Relaxed structures: RuCo2Ni2Si10

Biaxial strain was applied to RuCo2Ni2Si10 in the (0001) plane. Positive strain is tensile. Indices refer to the conventional cell of the ordered crystal (R-3m). The atoms and the rest of the lattice relaxed, so that the only stress is the imposed one.

RuCo2Ni2Si10 (R-3m), unstable to distortion according to a learned potential, relaxed in PBE (VASP):
{"group": "R-3m", "cell": {"a": 3.802, "c": 48.269}, "sites": [["Co", "6c", 0, 0, 0.4034], ["Ni", "6c", 0, 0, 0.1986], ["Ru", "3a", 0, 0, 0], ["Si", "6c", 0, 0, 0.0523], ["Si", "6c", 0, 0, 0.1501], ["Si", "6c", 0, 0, 0.2486], ["Si", "6c", 0, 0, 0.3559], ["Si", "6c", 0, 0, 0.4503]]}

RuCo2Ni2Si10 (R-3m), -2% biaxial strain in the (0001) plane, relaxed in PBE (VASP):
{"group": "R-3m", "cell": {"a": 3.726, "c": 48.886}, "sites": [["Co", "6c", 0, 0, 0.4034], ["Ni", "6c", 0, 0, 0.1986], ["Ru", "3a", 0, 0, 0], ["Si", "6c", 0, 0, 0.0521], ["Si", "6c", 0, 0, 0.1507], ["Si", "6c", 0, 0, 0.2479], ["Si", "6c", 0, 0, 0.3566], ["Si", "6c", 0, 0, 0.4499]]}

RuCo2Ni2Si10 (R-3m), -1% biaxial strain in the (0001) plane, relaxed in PBE (VASP):
{"group": "R-3m", "cell": {"a": 3.764, "c": 48.557}, "sites": [["Co", "6c", 0, 0, 0.4034], ["Ni", "6c", 0, 0, 0.1986], ["Ru", "3a", 0, 0, 0], ["Si", "6c", 0, 0, 0.0522], ["Si", "6c", 0, 0, 0.1504], ["Si", "6c", 0, 0, 0.2482], ["Si", "6c", 0, 0, 0.3563], ["Si", "6c", 0, 0, 0.4501]]}

RuCo2Ni2Si10 (R-3m), +1% biaxial strain in the (0001) plane, relaxed in PBE (VASP):
{"group": "R-3m", "cell": {"a": 3.84, "c": 47.954}, "sites": [["Co", "6c", 0, 0, 0.4032], ["Ni", "6c", 0, 0, 0.1987], ["Ru", "3a", 0, 0, 0], ["Si", "6c", 0, 0, 0.0524], ["Si", "6c", 0, 0, 0.1499], ["Si", "6c", 0, 0, 0.249], ["Si", "6c", 0, 0, 0.3555], ["Si", "6c", 0, 0, 0.4504]]}

RuCo2Ni2Si10 (R-3m), +2% biaxial strain in the (0001) plane, relaxed in PBE (VASP):
{"group": "R-3m", "cell": {"a": 3.878, "c": 47.555}, "sites": [["Co", "6c", 0, 0, 0.403], ["Ni", "6c", 0, 0, 0.1988], ["Ru", "3a", 0, 0, 0], ["Si", "6c", 0, 0, 0.0525], ["Si", "6c", 0, 0, 0.1496], ["Si", "6c", 0, 0, 0.2496], ["Si", "6c", 0, 0, 0.3547], ["Si", "6c", 0, 0, 0.4505]]}

RuCo2Ni2Si10 (R-3m), +2% biaxial strain in the (0001) plane, other dimensions held, relaxed in PBE (VASP):
{"group": "R-3m", "cell": {"a": 3.878, "c": 48.263}, "sites": [["Co", "6c", 0, 0, 0.4031], ["Ni", "6c", 0, 0, 0.1987], ["Ru", "3a", 0, 0, 0], ["Si", "6c", 0, 0, 0.0523], ["Si", "6c", 0, 0, 0.1498], ["Si", "6c", 0, 0, 0.2492], ["Si", "6c", 0, 0, 0.3553], ["Si", "6c", 0, 0, 0.4504]]}
